Relaxed structures: SrTiO3

In SrTiO3, one Ti atom in 8 was replaced by Zr or Hf. All runs used one cell of 40 atoms, in which the atoms and the lattice relaxed.

Hf substituting for Ti in SrTiO3 (I4/mcm), 1 in 8, relaxed in PBEsol (VASP):
40
Lattice="-5.5322 -5.5277 0 -5.5368 5.5323 0 5.5345 -0.0023 -7.8719" pbc="T T T"
Hf -0.006 -5.522 -7.866
O 1.17 -3.868 -7.866
Ti -2.718 -2.73 -7.866
O -1.212 -1.589 -7.866
O -3.921 -1.208 -7.866
O 1.547 -1.161 -7.866
Ti 0.08 0.013 -7.866
O -1.625 1.187 -7.866
O 3.853 1.19 -7.866
O 1.138 1.577 -7.866
Ti -2.735 2.711 -7.866
O -1.235 3.899 -7.866
O -2.792 -2.763 -5.891
Sr 0.029 -2.724 -5.862
Sr -2.71 -0.006 -5.863
O -0.039 0.004 -5.91
Sr 2.756 -0.005 -5.86
Sr 0.027 2.733 -5.865
O -2.802 2.773 -5.891
O -5.573 0.014 -5.828
O 1.46 1.283 -3.955
O -1.307 1.496 -3.956
O -1.305 -4.034 -3.904
Ti -2.718 -2.764 -3.929
O -4.28 -1.475 -3.911
O 1.255 -1.477 -3.949
O -1.515 -1.275 -3.95
Ti -5.49 -0.003 -3.914
Ti 0.045 -0.005 -3.946
O -4.074 1.285 -3.905
Ti -2.721 2.766 -3.931
O -1.517 4.255 -3.91
O -2.799 -2.757 -1.969
Sr -5.506 -2.722 -1.998
Sr -8.244 -0.004 -1.997
O -5.574 0.006 -1.95
Sr -2.778 -0.003 -2
O -0.038 0.012 -2.032
Sr -5.508 2.735 -1.995
O -2.794 2.767 -1.969
